Relaxed structures: Sn3Ge3N8

In Sn3Ge3N8, every Sn atom was replaced by Si, Zr or Hf. Each began in the structure of Sn3Ge3N8, and the atoms and the lattice relaxed within its symmetry.

Zr3Ge3N8 (C2), relaxed in r2SCAN (VASP):
{"group": "C2", "cell": {"a": 9.646, "b": 7.554, "c": 6.793, "beta": 133.71}, "sites": [["Ge", "2a", 0, 0.411, 0], ["Ge", "4c", 0.2363, 0.7464, 0.0995], ["N", "4c", 0.0223, 0.2786, 0.7858], ["N", "4c", 0.0226, 0.7402, 0.7373], ["N", "4c", 0.2099, 0.9643, 0.1987], ["N", "4c", 0.2438, 0.5353, 0.2485], ["Zr", "2b", 0, 0.5569, 0.5], ["Zr", "4c", 0.0675, 0.0012, 0.3159]]}

Hf3Ge3N8 (C2), relaxed in r2SCAN (VASP) (doubtful):
{"group": "C2", "cell": {"a": 9.564, "b": 7.528, "c": 6.695, "beta": 133.83}, "sites": [["Ge", "2a", 0, 0.4098, 0], ["Ge", "4c", 0.236, 0.7466, 0.1027], ["Hf", "2b", 0, 0.5568, 0.5], ["Hf", "4c", 0.062, 0.0012, 0.3093], ["N", "4c", 0.019, 0.7387, 0.7357], ["N", "4c", 0.0203, 0.279, 0.7799], ["N", "4c", 0.2089, 0.9683, 0.1967], ["N", "4c", 0.2485, 0.5329, 0.2542]]}

Hf3Ge3N8 (C2), relaxed in PBE (GPAW):
{"group": "C2", "cell": {"a": 9.665, "b": 7.612, "c": 6.757, "beta": 133.75}, "sites": [["Ge", "2a", 0, 0.4104, 0], ["Ge", "4c", 0.2359, 0.7463, 0.1022], ["Hf", "2b", 0, 0.556, 0.5], ["Hf", "4c", 0.0617, 0.0012, 0.3082], ["N", "4c", 0.0175, 0.7385, 0.7342], ["N", "4c", 0.0191, 0.2791, 0.7775], ["N", "4c", 0.2085, 0.9696, 0.1946], ["N", "4c", 0.2493, 0.5321, 0.2553]]}
